Relaxed structures: Mg2Ni3O8

In Mg2Ni3O8, every Ni atom was replaced by Pd or Pt. Each began in the structure of Mg2Ni3O8, and the atoms and the lattice relaxed within its symmetry.

Mg2Ni3O8 (P63mc), relaxed in PBEsol:
{"group": "P6_3mc", "cell": {"a": 5.693, "c": 9.01}, "sites": [["Mg", "2b", "1/3", "2/3", 0.5281], ["Mg", "2b", "1/3", "2/3", 0.9161], ["Ni", "6c", 0.165, 0.3301, 0.247], ["O", "2a", 0, 0, 0.3497], ["O", "2b", "1/3", "2/3", 0.1415], ["O", "6c", 0.0394, 0.5197, 0.363], ["O", "6c", 0.1557, 0.3114, 0.6427]]}

Mg2Pd3O8 (P63mc), held on the lattice of Mg2Ni3O8, relaxed in PBEsol:
{"group": "P6_3mc", "cell": {"a": 5.693, "c": 9.01}, "sites": [["Mg", "2b", "1/3", "2/3", 0.5285], ["Mg", "2b", "1/3", "2/3", 0.9175], ["O", "2a", 0, 0, 0.3667], ["O", "2b", "1/3", "2/3", 0.1305], ["O", "6c", 0.0325, 0.5163, 0.3759], ["O", "6c", 0.1585, 0.3169, 0.6271], ["Pd", "6c", 0.1651, 0.3301, 0.2471]]}
